Relaxed structures: TiVCoAl

Films of TiVCoAl with (110) faces were cut to different thicknesses. Each has the bulk's composition, and bare surfaces. The in-plane lattice was held at the bulk's, and all atoms relaxed.

The (110) surface of TiVCoAl (F-43m), 4.2 Å film, spin-polarized, relaxed in r2SCAN:
8
Lattice="6.008 0 0 0 4.2483 0 0 0 15.1087" pbc="T T F"
V 4.594 0 6.277
Al 0.14 2.124 6.613
Ti 2.884 2.124 6.561
Co 1.394 0 6.843
Co 4.398 2.124 8.265
Al 3.144 0 8.496
Ti 5.888 0 8.548
V 1.59 2.124 8.832

The (110) surface of TiVCoAl (F-43m), 6.3 Å film, spin-polarized, relaxed in r2SCAN (doubtful):
12
Lattice="6.008 0 0 0 4.2483 0 0 0 17.2175" pbc="T T F"
V 4.546 0 6.359
Al 0.061 2.124 6.452
Ti 2.978 2.124 6.544
Co 1.457 0 6.709
Al 3.044 0 8.609
Ti 5.967 0 8.609
V 1.501 2.124 8.609
Co 4.449 2.124 8.609
Co 1.457 0 10.509
Ti 2.978 2.124 10.674
Al 0.061 2.124 10.765
V 4.546 0 10.858

The (110) surface of TiVCoAl (F-43m), 8.4 Å film, spin-polarized, relaxed in r2SCAN (doubtful):
16
Lattice="6.008 0 0 0 4.2483 0 0 0 19.3262" pbc="T T F"
V 4.555 0 6.346
Al 0.062 2.124 6.427
Ti 3.001 2.124 6.544
Co 1.46 0 6.719
Al 3.03 0 8.59
Ti 5.963 0 8.606
V 1.487 2.124 8.563
Co 4.473 2.124 8.571
Al 0.026 2.124 10.736
Ti 2.959 2.124 10.72
Co 1.469 0 10.755
V 4.491 0 10.763
Co 4.464 2.124 12.607
Ti 6.005 0 12.783
Al 3.066 0 12.899
V 1.551 2.124 12.98

The (110) surface of TiVCoAl (F-43m), 10.5 Å film, spin-polarized, relaxed in r2SCAN:
20
Lattice="6.008 0 0 0 4.2483 0 0 0 21.4349" pbc="T T F"
V 4.559 0 6.337
Al 0.063 2.124 6.425
Ti 3.004 2.124 6.535
Co 1.459 0 6.706
Al 3.024 0 8.574
Ti 5.975 0 8.593
V 1.495 2.124 8.561
Co 4.476 2.124 8.576
Co 1.494 0 10.717
V 4.484 0 10.717
Al 0.006 2.124 10.717
Ti 2.98 2.124 10.717
Ti 5.975 0 12.842
Al 3.024 0 12.861
V 1.495 2.124 12.874
Co 4.476 2.124 12.859
Co 1.459 0 14.729
Ti 3.004 2.124 14.9
Al 0.063 2.124 15.01
V 4.559 0 15.098
